Relaxed structures: AuAg12In3

The amount of Cd in AuAg12In3 was varied, by putting it in place of one Ag atom (site 5 of 5) in cells of 32 and 16 atoms. In each cell the atoms and the lattice relaxed.

Cd substituting for Ag (site 5 of 5) in AuAg12In3 (Pmmm), 4.17% Cd, relaxed in r2SCAN (VASP):
{"group": "Fmmm", "cell": {"a": 8.34, "b": 11.797, "c": 23.693}, "sites": [["Ag", "4b", 0, 0, 0.5], ["Ag", "8i", 0, 0, 0.2509], ["Ag", "16m", 0, 0.2499, 0.1239], ["Ag", "32p", 0.2494, 0.1251, 0.3127], ["Ag", "32p", 0.2494, 0.127, 0.4383], ["Au", "8h", 0, 0.2495, 0.5], ["Cd", "4a", 0, 0, 0], ["In", "8c", 0, 0.25, 0.25], ["In", "8i", 0, 0, 0.1266], ["In", "8i", 0, 0, 0.3766]]}

Cd substituting for Ag (site 5 of 5) in AuAg12In3 (Pmmm), 4.17% Cd, relaxed in PBEsol (VASP):
{"group": "Fmmm", "cell": {"a": 8.235, "b": 11.658, "c": 23.415}, "sites": [["Ag", "4b", 0, 0, 0.5], ["Ag", "8i", 0, 0, 0.2509], ["Ag", "16m", 0, 0.2498, 0.1239], ["Ag", "32p", 0.2493, 0.1251, 0.3127], ["Ag", "32p", 0.2496, 0.127, 0.4383], ["Au", "8h", 0, 0.2491, 0.5], ["Cd", "4a", 0, 0, 0], ["In", "8c", 0, 0.25, 0.25], ["In", "8i", 0, 0, 0.1265], ["In", "8i", 0, 0, 0.3768]]}

Cd substituting for Ag (site 5 of 5) in AuAg12In3 (Pmmm), 8.33% Cd, relaxed in r2SCAN (VASP):
{"group": "Pmmm", "cell": {"a": 4.106, "b": 5.952, "c": 12.003}, "sites": [["Ag", "1c", 0, 0, 0.5], ["Ag", "2r", 0, 0.5, 0.2491], ["Ag", "4v", 0.5, 0.2505, 0.3751], ["Ag", "4v", 0.5, 0.2545, 0.1245], ["Au", "1e", 0, 0.5, 0], ["Cd", "1a", 0, 0, 0], ["In", "1g", 0, 0.5, 0.5], ["In", "2q", 0, 0, 0.253]]}

Cd substituting for Ag (site 5 of 5) in AuAg12In3 (Pmmm), 8.33% Cd, relaxed in PBEsol (VASP):
{"group": "Pmmm", "cell": {"a": 4.052, "b": 5.882, "c": 11.865}, "sites": [["Ag", "1c", 0, 0, 0.5], ["Ag", "2r", 0, 0.5, 0.2492], ["Ag", "4v", 0.5, 0.2504, 0.3751], ["Ag", "4v", 0.5, 0.2549, 0.1246], ["Au", "1e", 0, 0.5, 0], ["Cd", "1a", 0, 0, 0], ["In", "1g", 0, 0.5, 0.5], ["In", "2q", 0, 0, 0.2526]]}
